Monoclinic Hg2Zn6S6TeSe from first principles

This crystal was built from PbCd3S3Te (R3m; itself made from CdS by substitution) by replacing Cd by Zn, then replacing Pb by Hg, then replacing 50% of the Te by Se in an ordered pattern.

Method
We optimised the atoms and lattice with plane-wave PBEsol in VASP, keeping the symmetry. We then ran the hybrid HSE06 (VASP) on the result. For comparison we relaxed it with the machine-learned potential MACE-MPA-0+D3(BJ).

Computing times, on virtual CPUs of a shared Intel Xeon server
Method | k-points | One run
PBEsol (VASP) | 7×4×2 | not given
r2SCAN (GPAW) | 7×4×2 | 7.1 min on 8 CPUs
SCAN+rVV10 (VASP) | 7×4×2 | not given
revM06 (VASP) | 4×2×1 | not given
HSE06 (VASP) | 4×2×1 | not given
MACE-MPA-0+D3(BJ) | n/a | under 1 s on 1 CPU
One run is the wall time to compute the 16-atom cell from scratch, at fixed geometry with those k-points, plus any analysis of its bands, orbitals and charges, which differs between methods.

Spin-orbit coupling is left out of the properties listed below, though the crystal holds Hg and Te. The formation energy's elemental references include the S8 molecule.

Structure
The crystal is monoclinic (Pm). Its primitive cell in extended XYZ format, in Å:
16
Lattice="-1.961 -3.3965 0 -5.8804 3.3951 0.0021 1.9636 -1.1337 -13.2048" pbc="T T T"
S 0.017 -0.01 -2.262
S -3.933 0.006 -2.262
S 0.015 -2.273 -9.354
S -1.966 1.135 -9.453
S 0.006 -0.003 -12.419
S -3.924 0.001 -12.441
Zn -3.917 2.261 -13.144
Zn -1.962 -1.132 -13.138
Zn -3.905 2.254 -3.036
Zn -1.967 -1.129 -2.895
Zn 0.025 -0.014 -10.084
Zn -3.936 0.008 -10.126
Se -3.898 2.25 -5.483
Te -1.984 -1.119 -5.501
Hg -5.824 1.098 -6.837
Hg -2.022 1.167 -6.993

Properties
Property | PBEsol | HSE06 | MACE-MPA-0+D3(BJ)
Band gap (eV) | 0.00 | 0.38 | n/a
Formation energy (eV/atom) | −0.547 | n/a | −0.598
Volume per atom (Å³) | 21.98 | n/a | 21.99
Bulk modulus (GPa) | n/a | n/a | 66

It has no band gap in PBEsol.

Stability
At 0 K, MACE-MPA-0+D3(BJ) finds no imaginary vibration in a supercell of 64 atoms.